Relaxed structures: LiSc2BiO6

In LiSc2BiO6, a fraction x of the Sc atoms was replaced by Al. Every composition used one cell of 10 atoms with 2 of these sites, and the atoms and the lattice relaxed.

LiSc2BiO6 (R3), relaxed in r2SCAN (our DFT code):
{"group": "R3", "cell": {"a": 5.374, "c": 14.534}, "sites": [["Bi", "3a", 0, 0, 0.4828], ["Li", "3a", 0, 0, 0.0018], ["O", "9b", 0.0028, 0.3111, 0.8784], ["O", "9b", 0.0181, 0.7156, 0.3821], ["Sc", "3a", 0, 0, 0.2781], ["Sc", "3a", 0, 0, 0.7776]]}

LiSc2BiO6 (R3), relaxed in BEEF-vdW (VASP):
{"group": "R3", "cell": {"a": 5.437, "c": 14.76}, "sites": [["Bi", "3a", 0, 0, 0.517], ["Li", "3a", 0, 0, 0.9957], ["O", "9b", 0.0273, 0.3545, 0.7886], ["O", "9b", 0.0474, 0.685, 0.2851], ["Sc", "3a", 0, 0, 0.2228], ["Sc", "3a", 0, 0, 0.7217]]}

LiSc2BiO6 (R3), relaxed in WC (SIESTA):
{"group": "R3", "cell": {"a": 5.402, "c": 14.477}, "sites": [["Bi", "3a", 0, 0, 0.5136], ["Li", "3a", 0, 0, 0.002], ["O", "9b", 0.0386, 0.3611, 0.7864], ["O", "9b", 0.0494, 0.6886, 0.2862], ["Sc", "3a", 0, 0, 0.2243], ["Sc", "3a", 0, 0, 0.7207]]}

LiScAlBiO6 (R3), relaxed in PBEsol (our DFT code):
{"group": "R3", "cell": {"a": 5.237, "c": 13.834}, "sites": [["Al", "3a", 0, 0, 0.7152], ["Bi", "3a", 0, 0, 0.5093], ["Li", "3a", 0, 0, 0.0023], ["O", "9b", 0.0017, 0.3701, 0.452], ["O", "9b", 0.0599, 0.6903, 0.2902], ["Sc", "3a", 0, 0, 0.2247]]}

LiScAlBiO6 (R3), relaxed in BEEF-vdW (VASP):
{"group": "R3", "cell": {"a": 5.301, "c": 14.038}, "sites": [["Al", "3a", 0, 0, 0.7149], ["Bi", "3a", 0, 0, 0.5089], ["Li", "3a", 0, 0, 0.003], ["O", "9b", 0.0031, 0.3714, 0.4516], ["O", "9b", 0.0589, 0.6889, 0.2903], ["Sc", "3a", 0, 0, 0.2256]]}

LiScAlBiO6 (R3), relaxed in r2SCAN+D3(BJ) (our DFT code):
{"group": "R3", "cell": {"a": 5.218, "c": 13.782}, "sites": [["Al", "3a", 0, 0, 0.2847], ["Bi", "3a", 0, 0, 0.4906], ["Li", "3a", 0, 0, 0.9971], ["O", "9b", 0.0205, 0.7252, 0.3766], ["O", "9b", 0.0358, 0.3364, 0.8815], ["Sc", "3a", 0, 0, 0.7751]]}

LiScAlBiO6 (R3), relaxed in WC (SIESTA):
{"group": "R3", "cell": {"a": 5.276, "c": 13.875}, "sites": [["Al", "3a", 0, 0, 0.2857], ["Bi", "3a", 0, 0, 0.4936], ["Li", "3a", 0, 0, 0.9977], ["O", "9b", 0.0017, 0.3785, 0.5484], ["O", "9b", 0.0268, 0.727, 0.3752], ["Sc", "3a", 0, 0, 0.7738]]}

LiAl2BiO6 (R3), relaxed in PBEsol (our DFT code):
{"group": "R3", "cell": {"a": 5.073, "c": 13.444}, "sites": [["Al", "3a", 0, 0, 0.2219], ["Al", "3a", 0, 0, 0.7153], ["Bi", "3a", 0, 0, 0.5076], ["Li", "3a", 0, 0, 0.0016], ["O", "9b", 0.0588, 0.3459, 0.7888], ["O", "9b", 0.0625, 0.7154, 0.2885]]}

LiAl2BiO6 (R3), relaxed in r2SCAN+D3(BJ) (our DFT code):
{"group": "R3", "cell": {"a": 5.047, "c": 13.37}, "sites": [["Al", "3a", 0, 0, 0.2219], ["Al", "3a", 0, 0, 0.7152], ["Bi", "3a", 0, 0, 0.5073], ["Li", "3a", 0, 0, 0.0023], ["O", "9b", 0.0577, 0.345, 0.7889], ["O", "9b", 0.0621, 0.715, 0.2883]]}

LiAl2BiO6 (R3), relaxed in WC (SIESTA):
{"group": "R3", "cell": {"a": 5.123, "c": 13.422}, "sites": [["Al", "3a", 0, 0, 0.2855], ["Al", "3a", 0, 0, 0.7769], ["Bi", "3a", 0, 0, 0.496], ["Li", "3a", 0, 0, 0.0018], ["O", "9b", 0.012, 0.6145, 0.043], ["O", "9b", 0.0139, 0.4012, 0.5441]]}
